Relaxed structures: Hg2ZnTe3

Films of Hg2ZnTe3 with (010) faces were cut to different thicknesses. Each has the bulk's composition, and bare surfaces. Indices refer to the conventional cell of the ordered crystal (Imm2). On the cubic axes of the simpler crystal in which Zn and Hg aren't told apart, (010) is of the type {110}. The in-plane lattice was held at the bulk's, and all atoms relaxed.

The (010) surface of Hg2ZnTe3 (Imm2), 6.9 Å film, relaxed in PBE+D3 (CP2K):
6
Lattice="4.533 0 0 0 6.4581 0 0 0 17.4908" pbc="T T F"
Te 2.267 1.738 6.346
Hg 0 0.221 6.993
Zn 2.267 2.919 8.745
Te 0 4.463 8.745
Hg 0 0.221 10.497
Te 2.267 1.738 11.144

The (010) surface of Hg2ZnTe3 (Imm2), 13.8 Å film, relaxed in PBE+D3 (CP2K):
12
Lattice="4.533 0 0 0 6.4581 0 0 0 24.3688" pbc="T T F"
Te 2.267 1.757 6.325
Hg 0 0.345 7.222
Zn 2.267 3.133 8.566
Te 0 4.571 8.903
Te 2.267 1.594 10.811
Hg 0 6.36 11.212
Hg 2.267 3.131 13.157
Te 0 4.823 13.558
Te 2.267 1.342 15.466
Zn 0 6.362 15.803
Hg 2.267 3.574 17.147
Te 0 4.986 18.044

The (010) surface of Hg2ZnTe3 (Imm2), 20.6 Å film, relaxed in PBE+D3 (CP2K):
18
Lattice="4.533 0 0 0 6.4581 0 0 0 31.2468" pbc="T T F"
Te 2.267 1.842 6.424
Hg 0 0.413 7.254
Zn 2.267 3.187 8.706
Te 0 4.621 8.91
Te 2.267 1.647 10.925
Hg 0 6.401 11.17
Hg 2.267 3.088 13.359
Te 0 4.812 13.489
Te 2.267 1.352 15.623
Zn 0 6.365 15.623
Te 0 4.812 17.758
Hg 2.267 3.088 17.888
Hg 0 6.401 20.077
Te 2.267 1.647 20.322
Te 0 4.621 22.337
Zn 2.267 3.187 22.541
Hg 0 0.413 23.993
Te 2.267 1.842 24.823
